Relaxed structures: KAuCl2

In KAuCl2, a fraction x of the Au atoms was replaced by Ag. Every composition used one cell of 12 atoms with 3 of these sites, and the atoms and the lattice relaxed.

K3AgAu2Cl6 (C2/m), relaxed in r2SCAN:
{"group": "C2/m", "cell": {"a": 8.302, "b": 14.315, "c": 8.002, "beta": 109.83}, "sites": [["Ag", "2d", 0, 0.5, 0.5], ["Au", "4h", 0, 0.169, 0.5], ["Cl", "4i", 0.1087, 0.5, 0.8102], ["Cl", "8j", 0.101, 0.1686, 0.8021], ["K", "2a", 0, 0, 0], ["K", "4g", 0, 0.336, 0]]}

K3Ag2AuCl6 (C2/m), relaxed in r2SCAN:
{"group": "C2/m", "cell": {"a": 8.187, "b": 14.086, "c": 8.092, "beta": 108.16}, "sites": [["Ag", "4h", 0, 0.3361, 0.5], ["Au", "2c", 0, 0, 0.5], ["Cl", "4i", 0.1015, 0, 0.7955], ["Cl", "8j", 0.1089, 0.3352, 0.8033], ["K", "2b", 0, 0.5, 0], ["K", "4g", 0, 0.1694, 0]]}

KAgCl2 (C2/m), relaxed in PBEsol:
{"group": "C2/m", "cell": {"a": 8.262, "b": 4.729, "c": 7.935, "beta": 108.24}, "sites": [["Ag", "2d", 0, 0.5, 0.5], ["Cl", "4i", 0.1092, 0.5, 0.8043], ["K", "2a", 0, 0, 0]]}
